Relaxed structures: NaBS2

The amount of Pb in NaBS2 was varied, by putting it in place of one Na atom in cells of 48 and 24 atoms. In each cell the atoms and the lattice relaxed.

NaBS2 (R-3c), relaxed in r2SCAN:
{"group": "R-3c", "cell": {"a": 15.095, "c": 7.47}, "sites": [["B", "18e", 0, 0.1181, 0.75], ["Na", "18e", 0, 0.4625, 0.75], ["S", "18e", 0, 0.1236, 0.25], ["S", "18e", 0, 0.2353, 0.75]]}

Pb substituting for Na in NaBS2 (R-3c), 8.33% Pb, spin-polarized, relaxed in r2SCAN:
48
Lattice="0 -8.8229 -5.0488 7.4981 -4.3709 4.9774 -7.4981 -4.3709 4.9774" pbc="T T T"
S -0.953 -10.39 -3.254
B 0.864 -10.325 -3.197
B -1.813 -8.781 -3.196
S 1.851 -8.804 -3.183
B 0.876 -7.256 -3.183
S -0.948 -7.178 -3.148
Na 0.584 -4.486 -0.763
Na -4 -10.51 -0.693
Na 3.517 -11.44 -0.638
B -0.905 -7.26 0.535
S -1.757 -5.695 0.549
S -1.757 -11.89 0.606
S 0.927 -10.406 0.566
B -0.905 -10.324 0.621
S -1.872 -8.792 0.578
B 1.781 -8.792 0.578
S 3.555 -8.792 0.578
S 0.927 -7.179 0.589
S 3.916 -13.178 1.777
S -5.735 -10.096 1.774
Na -4 -7.075 1.848
Na 3.517 -6.145 1.793
Na 0.584 -13.099 1.918
S 1.736 -3.062 1.87
S -1.752 -14.492 3.04
Na -3.487 -11.445 3.067
Na 4.011 -10.511 3.066
S 5.746 -7.463 3.093
S -6.548 -5.997 3.121
S -3.928 -4.381 3.102
Pb -0.494 -4.381 3.102
S -0.948 -10.407 4.303
B 0.876 -10.329 4.338
S 1.851 -8.781 4.338
S 1.736 -5.7 4.334
S 1.763 -11.86 4.359
S -3.583 -8.778 4.356
B -1.813 -8.804 4.352
B 0.864 -7.26 4.352
S -0.953 -7.195 4.409
Na -0.607 -13.163 5.555
Na 4.061 -7.101 5.586
Na -3.437 -6.032 5.595
B -0.873 -10.296 8.08
S -1.848 -8.752 8.079
B 1.797 -8.752 8.079
B -0.873 -7.208 8.079
S 0.95 -7.136 8.061

Pb substituting for Na in NaBS2 (R-3c), 8.33% Pb, spin-polarized, relaxed in PBEsol:
48
Lattice="0 -8.8209 -4.9974 7.4561 -4.3392 4.873 -7.4561 -4.3392 4.873" pbc="T T T"
B 0.837 -10.331 -3.181
B -1.828 -8.785 -3.164
S 1.831 -8.816 -3.174
B 0.857 -7.27 -3.162
S -0.963 -7.185 -3.1
Na 0.612 -4.466 -0.764
Na 3.516 -11.422 -0.676
Na -3.979 -10.497 -0.727
S -1.726 -11.858 0.531
S 0.956 -10.378 0.5
S -1.845 -8.767 0.531
B 1.807 -8.767 0.531
S 3.584 -8.767 0.531
B -0.868 -7.241 0.51
S -1.726 -5.677 0.531
B -0.868 -10.294 0.552
S 0.956 -7.157 0.563
S 3.852 -13.141 1.705
S -5.706 -10.077 1.687
Na 3.516 -6.113 1.739
Na 0.612 -13.069 1.827
Na -3.979 -7.038 1.789
S 1.706 -3.076 1.837
S -0.976 -1.573 1.759
S -1.737 -14.434 2.91
Na -3.48 -11.405 2.967
Na 3.976 -10.469 2.968
S 5.719 -7.44 3.026
S -3.866 -4.357 3.03
Pb -0.547 -4.357 3.03
S -6.491 -5.97 3.056
S 1.751 -11.797 4.248
S -0.963 -10.35 4.162
B 0.857 -10.265 4.224
B -1.828 -8.75 4.227
S -3.605 -8.733 4.231
S 1.831 -8.719 4.237
B 0.837 -7.204 4.244
S 1.706 -5.638 4.223
S -0.976 -7.141 4.301
Na -0.616 -13.107 5.404
Na 4.013 -7.031 5.46
Na -3.444 -6.022 5.473
B -0.856 -10.237 7.908
S -1.832 -8.696 7.903
B 1.81 -8.696 7.903
B -0.856 -7.156 7.898
S 0.965 -7.083 7.877

Pb substituting for Na in NaBS2 (R-3c), 16.7% Pb, spin-polarized, relaxed in r2SCAN:
24
Lattice="0 -0.1433 7.5302 7.4544 4.3874 2.423 -7.4544 4.3874 2.423" pbc="T T T"
B 0.868 1.48 1.835
S -0.963 1.568 1.882
Na -3.493 2.672 3.045
S -5.615 4.352 4.306
Na 0.659 4.352 4.306
S 3.857 4.352 4.306
B 5.629 4.352 4.306
B -0.873 1.43 5.538
S 0.945 1.5 5.478
S -1.737 2.986 5.481
Na -3.493 6.031 5.566
S -0.963 7.135 6.729
Na 3.495 2.557 6.819
B 0.868 7.224 6.776
S 1.705 5.629 6.944
B -5.666 4.28 8.071
S -3.893 4.28 8.071
Pb -0.469 4.28 8.071
S 5.605 4.28 8.071
S 1.705 2.93 9.197
Na 3.495 6.003 9.322
B -0.873 7.129 10.603
S -1.737 5.574 10.66
S 0.945 7.06 10.663

Pb substituting for Na in NaBS2 (R-3c), 16.7% Pb, spin-polarized, relaxed in PBEsol:
24
Lattice="0 -0.1347 7.3725 7.4364 4.3549 2.3767 -7.4364 4.3549 2.3767" pbc="T T T"
B 0.849 1.484 1.803
S -0.97 1.569 1.861
Na -3.485 2.667 2.986
S -5.609 4.321 4.22
Na 0.659 4.321 4.22
S 3.829 4.321 4.22
B 5.605 4.321 4.22
S 0.964 1.502 5.344
B -0.851 1.43 5.426
S -1.721 2.992 5.387
Na -3.485 5.975 5.453
S -0.97 7.073 6.579
B 0.849 7.158 6.637
Na 3.492 2.554 6.672
S 1.693 5.574 6.788
B -5.631 4.254 7.906
S -3.849 4.254 7.906
Pb -0.55 4.254 7.906
S 5.607 4.254 7.906
S 1.693 2.934 9.024
Na 3.492 5.954 9.14
S -1.721 5.516 10.425
B -0.851 7.078 10.386
S 0.964 7.006 10.468
